Relaxed structures: Ca2LaCu4Si4

One point defect at a time was put into Ca2LaCu4Si4: Cu-on-Si antisite (3-fold site); Cu vacancy (3-fold site); Cu vacancy (4-fold site). The perfect cell has 33 atoms. Its lattice was held, and the atoms relaxed.

Ca2LaCu4Si4 (Immm), relaxed in r2SCAN:
{"group": "Immm", "cell": {"a": 4.139, "b": 4.211, "c": 23.42}, "sites": [["Ca", "4i", 0, 0, 0.1514], ["Cu", "4i", 0, 0, 0.401], ["Cu", "4j", 0, 0.5, 0.2503], ["La", "2b", 0, 0.5, 0.5], ["Si", "4i", 0, 0, 0.3021], ["Si", "4j", 0, 0.5, 0.0518]]}

Ca2LaCu4Si4 (Immm), relaxed in PBEsol:
{"group": "Immm", "cell": {"a": 4.109, "b": 4.156, "c": 23.287}, "sites": [["Ca", "4i", 0, 0, 0.1509], ["Cu", "4i", 0, 0, 0.4013], ["Cu", "4j", 0, 0.5, 0.2502], ["La", "2b", 0, 0.5, 0.5], ["Si", "4i", 0, 0, 0.3023], ["Si", "4j", 0, 0.5, 0.0516]]}

A neutral Cu-on-Si antisite (3-fold site) in Ca2LaCu4Si4 (Immm), 33-atom cell, relaxed in r2SCAN:
33
Lattice="4.1391 4.2109 0 8.2783 -4.2109 0 -2.0696 -2.1054 -11.7098" pbc="T T T"
La 0.023 -2.085 -11.699
La 4.116 -2.125 -11.699
La 8.278 -2.105 -11.677
Si 6.209 -4.211 -10.479
Si 2.083 -0.01 -10.489
Si 6.195 0.01 -10.489
Cu 4.136 -4.207 -9.382
Cu 0.003 -0.004 -9.382
Cu 4.139 0 -9.38
Ca 2.07 -2.105 -8.172
Ca 6.2 -2.103 -8.171
Ca 2.078 2.103 -8.171
Si 0 -0.005 -7.076
Si 4.139 0 -7.063
Si 8.278 0.005 -7.076
Cu 6.209 -4.211 -5.854
Cu 4.122 -2.115 -5.859
Cu 8.278 -2.105 -5.894
Cu 2.068 -0.017 -5.851
Cu 6.21 0.017 -5.851
Cu 4.156 2.115 -5.859
Si 6.209 -2.102 -4.676
Si 2.069 2.102 -4.676
Si 2.07 -2.105 -4.629
Ca 8.291 -4.164 -3.555
Ca 8.265 -0.047 -3.555
Ca 4.139 0 -3.546
Cu 6.138 -2.131 -2.372
Cu 2.14 2.131 -2.372
Cu 6.209 2.105 -2.311
Si 4.125 -2.16 -1.186
Si 4.153 2.16 -1.186
Cu 8.278 -2.105 -1.139

A neutral Cu-on-Si antisite (3-fold site) in Ca2LaCu4Si4 (Immm), 33-atom cell, relaxed in PBEsol:
33
Lattice="4.1094 4.1555 0 8.2189 -4.1555 0 -2.0547 -2.0777 -11.6435" pbc="T T T"
La 0.017 -2.056 -11.638
La 4.092 -2.1 -11.638
La 8.219 -2.078 -11.614
Si 6.164 -4.155 -10.422
Si 2.069 -0.013 -10.434
Si 6.15 0.013 -10.434
Cu 4.106 -4.152 -9.337
Cu 0.004 -0.004 -9.337
Cu 4.109 0 -9.337
Ca 2.055 -2.078 -8.138
Ca 6.157 -2.074 -8.136
Ca 2.062 2.074 -8.136
Si 0 -0.004 -7.041
Si 4.109 0 -7.032
Si 8.219 0.004 -7.041
Cu 8.219 -2.078 -5.855
Cu 6.164 -4.156 -5.823
Cu 4.094 -2.084 -5.825
Cu 2.054 -0.016 -5.82
Cu 6.165 0.016 -5.82
Cu 4.125 2.084 -5.825
Si 2.055 -2.078 -4.597
Si 6.164 -2.075 -4.644
Si 2.054 2.075 -4.644
Ca 8.232 -4.112 -3.518
Ca 4.109 0 -3.513
Ca 8.205 -0.043 -3.518
Cu 6.1 -2.106 -2.348
Cu 2.119 2.106 -2.348
Cu 6.164 2.078 -2.292
Si 4.095 -2.123 -1.175
Si 4.124 2.123 -1.175
Cu 8.219 -2.078 -1.129

A neutral Cu vacancy (3-fold site) in Ca2LaCu4Si4 (Immm), 33-atom cell, relaxed in r2SCAN:
32
Lattice="4.1391 4.2109 0 8.2783 -4.2109 0 -2.0696 -2.1054 -11.7098" pbc="T T T"
La 0 -2.105 -11.684
Si 6.228 -4.188 -10.495
Si 2.07 0 -10.505
Si 6.189 -0.023 -10.495
Cu 4.139 -4.211 -9.408
Cu 8.288 -4.182 -9.372
Cu 4.13 -0.029 -9.372
Ca 2.067 -2.107 -8.169
Ca 6.209 -2.105 -8.176
Ca 2.072 2.107 -8.169
Si 8.272 -4.197 -7.053
Si 4.145 -0.014 -7.053
Si 8.278 0 -7.095
Cu 4.084 -2.138 -5.856
Cu 8.334 -2.073 -5.856
Cu 4.139 2.105 -5.859
Cu 6.184 -4.263 -5.845
Cu 2.07 0 -5.845
Cu 6.233 0.052 -5.845
Si 6.209 -2.105 -4.801
Si 2.045 -2.098 -4.609
Si 2.094 2.098 -4.609
Ca 8.273 -4.175 -3.533
Ca 4.145 -0.036 -3.533
Ca 8.278 0 -3.526
Cu 2.085 2.121 -2.312
Cu 6.193 2.09 -2.312
Si 4.073 -2.116 -1.167
Si 8.344 -2.094 -1.167
Si 4.139 2.105 -1.207
La 6.192 -0.057 -0.059
La 10.365 0.057 -0.059

A neutral Cu vacancy (3-fold site) in Ca2LaCu4Si4 (Immm), 33-atom cell, relaxed in PBEsol:
32
Lattice="4.1094 4.1555 0 8.2189 -4.1555 0 -2.0547 -2.0777 -11.6435" pbc="T T T"
La 0 -2.078 -11.621
Si 6.178 -4.131 -10.445
Si 2.055 0 -10.45
Si 6.15 -0.024 -10.445
Cu 4.109 -4.156 -9.357
Cu 8.227 -4.129 -9.33
Cu 4.102 -0.027 -9.33
Ca 2.054 -2.082 -8.13
Ca 6.164 -2.078 -8.134
Ca 10.274 -2.074 -8.13
Si 8.219 0 -7.052
Si 8.212 -4.141 -7.022
Si 4.117 -0.014 -7.022
Cu 6.145 -4.192 -5.81
Cu 4.07 -2.102 -5.813
Cu 8.258 -2.054 -5.813
Cu 2.055 0 -5.818
Cu 6.183 0.037 -5.81
Cu 4.109 2.078 -5.826
Si 6.164 -2.078 -4.708
Si 2.033 -2.069 -4.586
Si 2.077 2.069 -4.586
Ca 8.215 -4.129 -3.506
Ca 4.113 -0.026 -3.506
Ca 8.219 0 -3.502
Cu 2.064 2.088 -2.296
Cu 6.155 2.068 -2.296
Si 4.066 -2.087 -1.173
Si 8.263 -2.069 -1.173
Si 4.109 2.078 -1.199
La 6.149 -0.045 -0.055
La 10.289 0.045 -0.055

A neutral Cu vacancy (4-fold site) in Ca2LaCu4Si4 (Immm), 33-atom cell, relaxed in r2SCAN:
32
Lattice="4.1391 4.2109 0 8.2783 -4.2109 0 -2.0696 -2.1054 -11.7098" pbc="T T T"
La 0.001 -2.094 -11.706
La 4.138 -2.117 -11.706
La 8.278 -2.105 -11.706
Si 6.209 -4.211 -10.481
Si 2.059 0.012 -10.497
Si 6.219 -0.012 -10.497
Cu 4.139 0 -9.415
Cu 4.146 -4.231 -9.337
Cu 8.272 -4.191 -9.337
Ca 2.07 -2.105 -8.19
Ca 6.25 -2.107 -8.103
Ca 10.306 -2.104 -8.103
Si 4.139 0 -7.107
Si 0.013 -0.043 -7.005
Si 8.265 0.043 -7.005
Cu 4.075 -2.049 -5.867
Cu 4.204 2.049 -5.867
Cu 6.209 -4.211 -5.839
Cu 2.089 -0.02 -5.847
Cu 6.19 0.02 -5.847
Si 6.161 -2.094 -4.716
Si 2.117 2.094 -4.716
Si 2.07 -2.105 -4.596
Ca 8.282 -4.182 -3.597
Ca 8.275 -0.029 -3.597
Ca 4.139 0 -3.529
Cu 6.224 -2.117 -2.379
Cu 10.332 -2.094 -2.379
Cu 6.209 2.105 -2.289
Si 4.154 -2.121 -1.224
Si 8.278 -2.105 -1.211
Si 4.124 2.121 -1.224

A neutral Cu vacancy (4-fold site) in Ca2LaCu4Si4 (Immm), 33-atom cell, relaxed in PBEsol:
32
Lattice="4.1094 4.1555 0 8.2189 -4.1555 0 -2.0547 -2.0777 -11.6435" pbc="T T T"
La 0.002 -2.065 -11.638
La 4.107 -2.091 -11.638
Si 6.164 -4.155 -10.424
Si 2.042 0.015 -10.441
Si 6.177 -0.015 -10.441
Cu 4.109 0 -9.37
Cu 4.115 -4.185 -9.281
Cu 8.214 -4.126 -9.281
Ca 2.055 -2.078 -8.15
Ca 6.185 -2.083 -8.078
Ca 10.253 -2.072 -8.078
Si 4.109 0 -7.074
Si 0.015 -0.001 -6.951
Si 8.203 0.001 -6.951
Cu 6.164 -4.155 -5.811
Cu 4.052 -2.035 -5.829
Cu 2.081 -0.033 -5.817
Cu 6.138 0.033 -5.817
Cu 4.167 2.035 -5.829
Si 6.153 -2.061 -4.702
Si 2.066 2.061 -4.702
Si 2.055 -2.078 -4.559
Ca 8.218 -4.137 -3.562
Ca 8.22 -0.018 -3.562
Ca 4.109 0 -3.503
Cu 6.182 -2.088 -2.368
Cu 10.255 -2.067 -2.368
Cu 6.164 2.078 -2.265
Si 4.128 -2.091 -1.213
Si 8.219 -2.078 -1.2
Si 4.091 2.091 -1.213
La 10.274 0 -0.002
